Tetragonal Lu3RhNi2 from first principles

This crystal was built from Sc3RhNi2 (P4/mmm) by replacing Sc by Lu.

How was it computed?
Structure relaxed by r2SCAN in our DFT code. Relaxed separately: the hybrid HSE06 (our DFT code), PBEsol (our DFT code) and the machine-learned potential SevenNet-l3i5.

Computing times, on virtual CPUs of a shared AMD EPYC server
Method | k-points | One run
r2SCAN (our DFT code) | 12×12×4 | 60 s on 1 CPU
r2SCAN (GPAW) | 12×12×4 | not given
PBEsol (our DFT code) | 12×12×4 | 44 s on 1 CPU
r2SCAN+rVV10 (our DFT code) | 12×12×4 | 43 s on 1 CPU
HSE06 (our DFT code) | 10×10×3 | 60 s on 6 CPUs
HSE12s (our DFT code) | 10×10×3 | 52 s on 6 CPUs
SevenNet-l3i5 | n/a | under 1 s on 1 CPU
One run is the wall time to compute the 6-atom cell from scratch, at fixed geometry with those k-points, plus any analysis of its bands, orbitals and charges, which differs between methods.

The properties listed below are for a state with no moment on Ni. HSE06 tends to make a metal's bands too wide and its moments too large, so a GGA is often nearer to measurement. The density of states is a broadened average over interpolated bands, and can be 20% or more from the value at the Fermi level itself.

Where are the atoms?
The crystal is tetragonal (P4/mmm). Its primitive cell in JSON:
{"lattice_angstrom": [[3.2852, 0.0, 0.0], [0.0, 3.2852, 0.0], [0.0, 0.0, 9.9493]], "species": ["Lu", "Lu", "Lu", "Ni", "Ni", "Rh"], "fractional": [[0.0, 0.0, 0.0], [0.0, 0.0, 0.329], [0.0, 0.0, 0.671], [0.5, 0.5, 0.1635], [0.5, 0.5, 0.8365], [0.5, 0.5, 0.5]]}

What is known of its stability?
At 0 K, r2SCAN finds no imaginary vibration at the zone centre.

What does the calculation predict?
Property | Method and value
Formation energy (eV/atom) | r2SCAN gives −0.624, HSE06 gives −0.664, PBEsol gives −0.592, SevenNet-l3i5 gives −0.664
Volume per atom (Å³) | r2SCAN gives 17.90, HSE06 gives 18.27, PBEsol gives 17.50, SevenNet-l3i5 gives 18.40
Bulk modulus (GPa) | HSE06 gives 105, PBEsol gives 115, SevenNet-l3i5 gives 101
Density of states at E_F (states/eV per atom) | r2SCAN gives 0.54, HSE06 gives 0.43, PBEsol gives 0.57
Shear modulus (GPa) | PBEsol gives 47, SevenNet-l3i5 gives 26
Debye temperature from elasticity (K) | PBEsol gives 255, SevenNet-l3i5 gives 194

It has no band gap in r2SCAN. It has none in HSE06 or HSE12s either.